Relaxed structures: RuFe2Pd

Biaxial strain was applied to RuFe2Pd in the (100) plane. Positive strain is tensile. The atoms and the rest of the lattice relaxed, so that the only stress is the imposed one.

RuFe2Pd (P4/mmm), -1.5% biaxial strain in the (100) plane, spin-polarized, not the ground state, relaxed in PBEsol (VASP):
{"group": "Pmmm", "cell": {"a": 2.928, "b": 3.051, "c": 5.795}, "sites": [["Fe", "2q", 0, 0, 0.2629], ["Pd", "1f", 0.5, 0.5, 0], ["Ru", "1h", 0.5, 0.5, 0.5]]}

RuFe2Pd (P4/mmm), -0.75% biaxial strain in the (100) plane, spin-polarized, not the ground state, relaxed in PBEsol (VASP):
{"group": "Pmmm", "cell": {"a": 2.951, "b": 3.011, "c": 5.84}, "sites": [["Fe", "2q", 0, 0, 0.263], ["Pd", "1f", 0.5, 0.5, 0], ["Ru", "1h", 0.5, 0.5, 0.5]]}

RuFe2Pd (P4/mmm), +0.75% biaxial strain in the (100) plane, spin-polarized, not the ground state, relaxed in PBEsol (VASP):
{"group": "Pmmm", "cell": {"a": 2.935, "b": 2.995, "c": 5.928}, "sites": [["Fe", "2q", 0, 0, 0.2632], ["Pd", "1f", 0.5, 0.5, 0], ["Ru", "1h", 0.5, 0.5, 0.5]]}

RuFe2Pd (P4/mmm), +1.5% biaxial strain in the (100) plane, spin-polarized, not the ground state, relaxed in PBEsol (VASP):
{"group": "Pmmm", "cell": {"a": 2.897, "b": 3.017, "c": 5.972}, "sites": [["Fe", "2q", 0, 0, 0.2632], ["Pd", "1f", 0.5, 0.5, 0], ["Ru", "1h", 0.5, 0.5, 0.5]]}

RuFe2Pd (P4/mmm), +1.5% biaxial strain in the (100) plane, other dimensions held, spin-polarized, not the ground state, relaxed in PBEsol (VASP):
{"group": "Pmmm", "cell": {"a": 2.973, "b": 3.017, "c": 5.972}, "sites": [["Fe", "2q", 0, 0, 0.2634], ["Pd", "1f", 0.5, 0.5, 0], ["Ru", "1h", 0.5, 0.5, 0.5]]}
